Monoclinic Co5Ge2Si3 from first principles

The starting structure is that of CoSi (Pm-3m), with 2/5 of the Si replaced by Ge in one ordered arrangement.

We optimised the atoms and lattice with plane-wave PBEsol in VASP, keeping the symmetry. We then ran r2SCAN+rVV10 (VASP) and all-electron LDA (VWN) (FLEUR) on the result. For comparison we relaxed it with the machine-learned potential MACE-MPA-0.

Computing times, on virtual CPUs of a shared Intel Xeon server
Method | k-points | One run
PBEsol (VASP) | 5×11×5 | not given
LDA (VWN) (FLEUR) | 5×11×5 | 11 min on 8 CPUs
r2SCAN+rVV10 (VASP) | 5×11×5 | not given
MACE-MPA-0 | n/a | under 1 s on 1 CPU
One run is the wall time to compute the 10-atom cell from scratch, at fixed geometry with those k-points, plus any analysis of its bands, orbitals and charges, which differs between methods.

A machine-learned potential finds that this structure, once disturbed, distorts and gains at least 62 meV per atom. The density of states is a broadened average over interpolated bands, and can be 20% or more from the value at the Fermi level itself. The spins were started parallel, and another order may lie lower.

The crystal is monoclinic, P2/m (No. 10), with a = 6.193 Å, b = 2.718 Å, c = 6.591 Å, β = 93.8°. Its sites are Si 2n (0.091, 1/2, 0.303), 1h (1/2, 1/2, 1/2); Co 1a (0, 0, 0), 2m (0.385, 0, 0.225), 2m (0.201, 0, 0.586); Ge 2n (0.695, 1/2, 0.101).

At 0 K, MACE-MPA-0 finds it unstable, with imaginary vibration in a supercell of 40 atoms (down to 30i cm⁻¹).

Property | Method and value
Formation energy (eV/atom) | PBEsol gives −0.364, MACE-MPA-0 gives −0.274
Spin moment per atom (μB) | PBEsol gives 0.22, r2SCAN+rVV10 gives 0.37, LDA (VWN) gives 0.17
Volume per atom (Å³) | PBEsol gives 11.07, MACE-MPA-0 gives 11.09
Bulk modulus (GPa) | MACE-MPA-0 gives 202
Density of states at E_F (states/eV per atom) | PBEsol gives 0.59, r2SCAN+rVV10 gives 0.39, LDA (VWN) gives 0.73

It has no band gap in PBEsol, and the states at the Fermi level are mainly Co d.